Pb2Hf7O16 (R-3)

Pb2Hf7O16 was derived from Ca2Hf7O16 (R-3) by replacing Ca by Pb.

We optimised the atoms and lattice with plane-wave r2SCAN in VASP, keeping the symmetry. We then ran the hybrid HSE06 (VASP) on the result. For comparison we relaxed it with PBEsol (VASP) and the machine-learned potential SevenNet-0.

Computing times, on virtual CPUs of a shared Intel Xeon server
Method | k-points | One run
r2SCAN (VASP) | 4×4×4 | not given
r2SCAN (GPAW) | 4×4×4 | 92 min on 8 CPUs
PBEsol (VASP) | 4×4×4 | not given
SCAN (VASP) | 4×4×4 | not given
DD-r2SCANH (VASP) | 2×2×2 | not given
HSE06 (VASP) | 2×2×2 | not given
HSE06+BSE (VASP) | 4×4×4 | not given
SevenNet-0 | n/a | under 1 s on 1 CPU
One run is the wall time to compute the 25-atom cell from scratch, at fixed geometry with those k-points, plus any analysis of its bands, orbitals and charges, which differs between methods. One run of DD-r2SCANH (VASP) leaves out the run for its permittivity. The time of a method with +BSE in its name includes its semilocal bands and screening, but not the run whose gap it borrows.

Spin-orbit coupling is left out of the properties listed below, though the crystal holds Pb.

Property | r2SCAN | HSE06 | PBEsol | SevenNet-0
Band gap (eV) | 3.78 | 4.52 | 3.32 | n/a
Formation energy (eV/atom) | −3.485 | n/a | −3.265 | −3.190
Volume per atom (Å³) | 12.52 | n/a | 12.41 | 12.84
Bulk modulus (GPa) | n/a | n/a | n/a | 180
Harmonic-mean electron mass (m_e) | 0.780 | n/a | 0.778 | n/a

In r2SCAN the gap is indirect; the valence edge is mainly O p and Pb s; the conduction edge is mainly Pb p and O p. Excitons were added by the Bethe-Salpeter equation (HSE06+BSE, in VASP), on PBEsol bands moved rigidly to the gap of HSE06. In tests, such excitons' binding energies lay up to 35% above those of published calculations. The ions are held still. In a polar crystal their screening weakens the real binding, at times severalfold if it is well under 1 eV. The equation's k-mesh and limited bands can put its refractive index 5% off, or 10% near the absorption edge. HSE06's gap is often 1 to 3 eV too narrow in a wide-gap crystal, and about 1 eV in a thin film, which puts the excitons too low by as much, and an index up to 15% too high. In HSE06+BSE, the lowest direct exciton's binding energy is 0.41 eV, the lowest bright exciton's energy is 4.47 eV and the mean refractive index at 589 nm is 2.33. The binding energy counts from the smallest direct gap, and that exciton is bright.

At 0 K, SevenNet-0 finds no imaginary vibration at the zone centre.

{"space_group": "R-3 (No. 148, hexagonal axes)", "abc_angstrom": [6.363, 6.363, 26.788], "angles": [90, 90, 120], "sites": [["O", "6c", 0, 0, 0.2344], ["O", "6c", 0, 0, 0.4311], ["O", "18f", 0.2739, 0.0076, 0.044], ["O", "18f", 0.394, 0.0474, 0.1962], ["Pb", "6c", 0, 0, 0.3334], ["Hf", "3a", 0, 0, 0], ["Hf", "18f", 0.3699, 0.0023, 0.116]]}

Pb has 8 O at 2.60 to 2.65 Å.